Relaxed structures: HfSiO4

Biaxial strain was applied to HfSiO4 in the (001) plane. Positive strain is tensile. Indices refer to the conventional cell of the ordered crystal (I-4m2). The atoms and the rest of the lattice relaxed, so that the only stress is the imposed one.

HfSiO4 (I-4m2), relaxed in RPBE (SIESTA):
{"group": "I-4m2", "cell": {"a": 3.785, "c": 9.893}, "sites": [["Hf", "2d", 0, 0.5, 0.75], ["O", "4e", 0, 0, 0.1788], ["O", "4f", 0, 0.5, 0.53], ["Si", "2a", 0, 0, 0]]}

HfSiO4 (I-4m2), -1.5% biaxial strain in the (001) plane, relaxed in LDA (VASP):
{"group": "I-4m2", "cell": {"a": 3.627, "c": 9.883}, "sites": [["Hf", "2d", 0, 0.5, 0.75], ["O", "4e", 0, 0, 0.1765], ["O", "4f", 0, 0.5, 0.5308], ["Si", "2a", 0, 0, 0]]}

HfSiO4 (I-4m2), -1.5% biaxial strain in the (001) plane, relaxed in RPBE (SIESTA):
{"group": "I-4m2", "cell": {"a": 3.728, "c": 10.027}, "sites": [["Hf", "2d", 0, 0.5, 0.75], ["O", "4e", 0, 0, 0.1773], ["O", "4f", 0, 0.5, 0.5309], ["Si", "2a", 0, 0, 0]]}

HfSiO4 (I-4m2), -0.75% biaxial strain in the (001) plane, relaxed in LDA (VASP):
{"group": "I-4m2", "cell": {"a": 3.654, "c": 9.811}, "sites": [["Hf", "2d", 0, 0.5, 0.75], ["O", "4e", 0, 0, 0.1774], ["O", "4f", 0, 0.5, 0.5303], ["Si", "2a", 0, 0, 0]]}

HfSiO4 (I-4m2), -0.75% biaxial strain in the (001) plane, relaxed in RPBE (SIESTA):
{"group": "I-4m2", "cell": {"a": 3.756, "c": 9.956}, "sites": [["Hf", "2d", 0, 0.5, 0.75], ["O", "4e", 0, 0, 0.1781], ["O", "4f", 0, 0.5, 0.5304], ["Si", "2a", 0, 0, 0]]}

HfSiO4 (I-4m2), +0.75% biaxial strain in the (001) plane, relaxed in LDA (VASP):
{"group": "I-4m2", "cell": {"a": 3.71, "c": 9.67}, "sites": [["Hf", "2d", 0, 0.5, 0.75], ["O", "4e", 0, 0, 0.1792], ["O", "4f", 0, 0.5, 0.5292], ["Si", "2a", 0, 0, 0]]}

HfSiO4 (I-4m2), +0.75% biaxial strain in the (001) plane, relaxed in RPBE (SIESTA):
{"group": "I-4m2", "cell": {"a": 3.813, "c": 9.829}, "sites": [["Hf", "2d", 0, 0.5, 0.75], ["O", "4e", 0, 0, 0.1796], ["O", "4f", 0, 0.5, 0.5297], ["Si", "2a", 0, 0, 0]]}

HfSiO4 (I-4m2), +1.5% biaxial strain in the (001) plane, relaxed in LDA (VASP):
{"group": "I-4m2", "cell": {"a": 3.737, "c": 9.603}, "sites": [["Hf", "2d", 0, 0.5, 0.75], ["O", "4e", 0, 0, 0.1801], ["O", "4f", 0, 0.5, 0.5286], ["Si", "2a", 0, 0, 0]]}

HfSiO4 (I-4m2), +1.5% biaxial strain in the (001) plane, relaxed in RPBE (SIESTA):
{"group": "I-4m2", "cell": {"a": 3.842, "c": 9.763}, "sites": [["Hf", "2d", 0, 0.5, 0.75], ["O", "4e", 0, 0, 0.1804], ["O", "4f", 0, 0.5, 0.5293], ["Si", "2a", 0, 0, 0]]}

HfSiO4 (I-4m2), +1.5% biaxial strain in the (001) plane, other dimensions held, relaxed in LDA (VASP):
{"group": "I-4m2", "cell": {"a": 3.737, "c": 9.74}, "sites": [["Hf", "2d", 0, 0.5, 0.75], ["O", "4e", 0, 0, 0.1789], ["O", "4f", 0, 0.5, 0.5304], ["Si", "2a", 0, 0, 0]]}

HfSiO4 (I-4m2), +1.5% biaxial strain in the (001) plane, other dimensions held, relaxed in RPBE (SIESTA):
{"group": "I-4m2", "cell": {"a": 3.842, "c": 9.893}, "sites": [["Hf", "2d", 0, 0.5, 0.75], ["O", "4e", 0, 0, 0.1793], ["O", "4f", 0, 0.5, 0.5309], ["Si", "2a", 0, 0, 0]]}
